Relaxed structures: Au7In2Ga2

Hydrostatic pressure was applied to Au7In2Ga2. The atoms and the lattice relaxed at each pressure.

Au7In2Ga2 (C2/m), at 5 GPa, relaxed in PBEsol:
{"group": "C2/m", "cell": {"a": 11.889, "b": 8.768, "c": 4.151, "beta": 109.41}, "sites": [["Au", "2a", 0, 0, 0], ["Au", "4i", 0.0851, 0.5, 0.3426], ["Au", "8j", 0.1715, 0.2211, 0.1756], ["Ga", "4i", 0.2193, 0.5, 0.9798], ["In", "4h", 0, 0.2167, 0.5]]}

Au7In2Ga2 (C2/m), at 5 GPa, relaxed in r2SCAN:
{"group": "C2/m", "cell": {"a": 12.35, "b": 8.777, "c": 4.057, "beta": 108.14}, "sites": [["Au", "2a", 0, 0, 0], ["Au", "4i", 0.0865, 0.5, 0.3464], ["Au", "8j", 0.17, 0.2193, 0.1717], ["Ga", "4i", 0.2217, 0.5, 0.9853], ["In", "4h", 0, 0.2208, 0.5]]}

Au7In2Ga2 (C2/m), at 5 GPa, relaxed in HSE06:
{"group": "C2/m", "cell": {"a": 11.973, "b": 8.824, "c": 4.189, "beta": 109.09}, "sites": [["Au", "2a", 0, 0, 0], ["Au", "4i", 0.0871, 0.5, 0.3506], ["Au", "8j", 0.1714, 0.221, 0.1757], ["Ga", "4i", 0.2226, 0.5, 0.9928], ["In", "4h", 0, 0.2179, 0.5]]}

Au7In2Ga2 (C2/m), at 10 GPa, relaxed in PBEsol (doubtful: the cell's symmetry or starting geometry may have kept it from a lower structure):
{"group": "C2/m", "cell": {"a": 11.926, "b": 8.661, "c": 4.031, "beta": 109.28}, "sites": [["Au", "2a", 0, 0, 0], ["Au", "4i", 0.0877, 0.5, 0.8214], ["Au", "8j", 0.1711, 0.2192, 0.1671], ["Ga", "4i", 0.2279, 0.5, 0.4409], ["In", "4h", 0, 0.2205, 0.5]]}

Au7In2Ga2 (C2/m), at 10 GPa, relaxed in r2SCAN (doubtful: the cell's symmetry or starting geometry may have kept it from a lower structure):
{"group": "C2/m", "cell": {"a": 12.203, "b": 8.697, "c": 4.008, "beta": 109.0}, "sites": [["Au", "2a", 0, 0, 0], ["Au", "4i", 0.0875, 0.5, 0.3517], ["Au", "8j", 0.1703, 0.219, 0.1729], ["Ga", "4i", 0.2256, 0.5, 0.0028], ["In", "4h", 0, 0.2213, 0.5]]}

Au7In2Ga2 (C2/m), at 10 GPa, relaxed in HSE06 (doubtful: the cell's symmetry or starting geometry may have kept it from a lower structure):
{"group": "C2/m", "cell": {"a": 12.028, "b": 8.703, "c": 4.044, "beta": 109.12}, "sites": [["Au", "2a", 0, 0, 0], ["Au", "4i", 0.0929, 0.5, 0.8103], ["Au", "8j", 0.1711, 0.2182, 0.167], ["Ga", "4i", 0.2396, 0.5, 0.4182], ["In", "4h", 0, 0.2236, 0.5]]}

Au7In2Ga2 (C2/m), at 15 GPa, relaxed in PBEsol:
{"group": "C2/m", "cell": {"a": 9.443, "b": 9.27, "c": 4.813, "beta": 119.34}, "sites": [["Au", "2a", 0, 0, 0], ["Au", "4i", 0.1059, 0.5, 0.3806], ["Au", "8j", 0.1733, 0.246, 0.1759], ["Ga", "4i", 0.2087, 0.5, 0.9722], ["In", "4h", 0, 0.1775, 0.5]]}

Au7In2Ga2 (C2/m), at 15 GPa, relaxed in r2SCAN:
{"group": "C2/m", "cell": {"a": 9.495, "b": 9.324, "c": 4.819, "beta": 118.6}, "sites": [["Au", "2a", 0, 0, 0], ["Au", "4i", 0.103, 0.5, 0.3747], ["Au", "8j", 0.1741, 0.2458, 0.1773], ["Ga", "4i", 0.2081, 0.5, 0.9669], ["In", "4h", 0, 0.1758, 0.5]]}

Au7In2Ga2 (C2/m), at 15 GPa, relaxed in HSE06:
{"group": "C2/m", "cell": {"a": 9.588, "b": 9.335, "c": 4.818, "beta": 119.95}, "sites": [["Au", "2a", 0, 0, 0], ["Au", "4i", 0.1034, 0.5, 0.3766], ["Au", "8j", 0.1729, 0.2456, 0.1737], ["Ga", "4i", 0.2118, 0.5, 0.9768], ["In", "4h", 0, 0.1809, 0.5]]}
